Hexagonal LaCu3Al2 from first principles

This crystal was modelled from LaAg3Al2 (P6/mmm) by replacing Ag by Cu.

Method
We optimised the atoms and lattice with plane-wave r2SCAN in our DFT code, keeping the symmetry. For comparison we relaxed it with the hybrid HSE06 (our DFT code), PBEsol (our DFT code) and the machine-learned potential PET-MAD-S 1.6.

Computing times, on virtual CPUs of a shared AMD EPYC server
Method | k-points | One run
r2SCAN (our DFT code) | 8×8×9 | 24 s on 1 CPU
r2SCAN (VASP) | 8×8×9 | not given
PBEsol (our DFT code) | 8×8×9 | 17 s on 1 CPU
r2SCAN+rVV10 (VASP) | 8×8×9 | not given
MS-PBEl (VASP) | 8×8×9 | not given
HSE12s (our DFT code) | 7×7×7 | 56 s on 4 CPUs
HSE06 (our DFT code) | 7×7×7 | 45 s on 4 CPUs
PET-MAD-S 1.6 | n/a | under 1 s on 1 CPU
One run is the wall time to compute the 6-atom cell from scratch, at fixed geometry with those k-points, plus any analysis of its bands, orbitals and charges, which differs between methods.

HSE06 tends to make a metal's bands too wide and its moments too large, so a GGA is often nearer to measurement. The density of states is a broadened average over interpolated bands, and can be 20% or more from the value at the Fermi level itself.

Structure
The crystal is hexagonal, P6/mmm (No. 191), with a = 5.412 Å, c = 3.977 Å. Its sites are Al 2c (1/3, 2/3, 0); Cu 3g (0, 1/2, 1/2); La 1a (0, 0, 0).

Properties
Formation energy (eV/atom): r2SCAN gives −0.325, HSE06 gives −0.325, PBEsol gives −0.307, PET-MAD-S 1.6 gives −0.329
Volume per atom (Å³): r2SCAN gives 16.81, HSE06 gives 17.35, PBEsol gives 16.46, PET-MAD-S 1.6 gives 16.61
Bulk modulus (GPa): HSE06 gives 88, PBEsol gives 100, PET-MAD-S 1.6 gives 95
Density of states at E_F (states/eV per atom): r2SCAN gives 0.42, HSE06 gives 0.46, PBEsol gives 0.45
Shear modulus (GPa): PBEsol gives 43, PET-MAD-S 1.6 gives 46
Debye temperature from elasticity (K): PBEsol gives 339, PET-MAD-S 1.6 gives 349

It has no band gap in r2SCAN. It has none in HSE12s or HSE06 either. With 10×10×12 k-points in place of 8×8×9, r2SCAN gives a density of states at E_F of 0.46 states/eV per atom.

Stability
At 0 K, PBEsol finds it unstable, with imaginary vibration at the zone centre (down to 30i cm⁻¹), though the hybrid HSE12s in our DFT code finds no imaginary vibration at the zone centre.